Relaxed structures: Y2O2Te

The amount of Pb in Y2O2Te was varied, by putting it in place of one Y atom in cells of 25 and 10 atoms. In each cell the atoms and the lattice relaxed.

Pb substituting for Y in Y2O2Te (I4/mmm), 10% Pb, relaxed in r2SCAN (VASP):
{"group": "I4", "cell": {"a": 8.809, "c": 12.709}, "sites": [["O", "4b", 0, 0.5, 0.3519], ["O", "8c", 0.0972, 0.8008, 0.3477], ["O", "8c", 0.104, 0.7946, 0.8467], ["Pb", "2a", 0, 0, 0.9513], ["Te", "2a", 0, 0, 0.5984], ["Te", "8c", 0.1117, 0.3124, 0.1022], ["Y", "2a", 0, 0, 0.2634], ["Y", "8c", 0.0977, 0.2989, 0.7661], ["Y", "8c", 0.1007, 0.2988, 0.4331]]}

Pb substituting for Y in Y2O2Te (I4/mmm), 10% Pb, relaxed in PBEsol (VASP):
{"group": "I4", "cell": {"a": 8.726, "c": 12.546}, "sites": [["O", "4b", 0, 0.5, 0.3517], ["O", "8c", 0.0974, 0.801, 0.3474], ["O", "8c", 0.1038, 0.7949, 0.8471], ["Pb", "2a", 0, 0, 0.9542], ["Te", "2a", 0, 0, 0.5986], ["Te", "8c", 0.1114, 0.3128, 0.1019], ["Y", "2a", 0, 0, 0.262], ["Y", "8c", 0.0979, 0.2989, 0.7653], ["Y", "8c", 0.1006, 0.2987, 0.4339]]}

Pb substituting for Y in Y2O2Te (I4/mmm), 25% Pb, relaxed in r2SCAN (VASP):
10
Lattice="-3.9455 3.9455 0 -3.9446 -3.9446 0 1.9723 1.9723 6.6684" pbc="T T T"
Te -3.945 0 0.086
Te 0 0 0.112
Y -1.972 -1.972 2.244
Y -1.973 1.973 2.253
O -3.945 -1.923 3.266
O -5.869 0 3.266
O -2.021 0.001 3.266
O -3.945 1.924 3.266
Y -3.945 0 4.338
Pb 0 0 4.578

Pb substituting for Y in Y2O2Te (I4/mmm), 25% Pb, relaxed in PBEsol (VASP):
10
Lattice="-3.9073 3.9073 0 -3.9066 -3.9066 0 1.9533 1.9533 6.5705" pbc="T T T"
Te -3.907 0 0.081
Te 0 0 0.098
Y -1.953 -1.953 2.2
Y -1.954 1.954 2.205
O -3.908 -1.906 3.217
O -5.814 0 3.217
O -2 0.001 3.217
O -3.906 1.907 3.217
Y -3.907 0 4.288
Pb 0 0 4.544
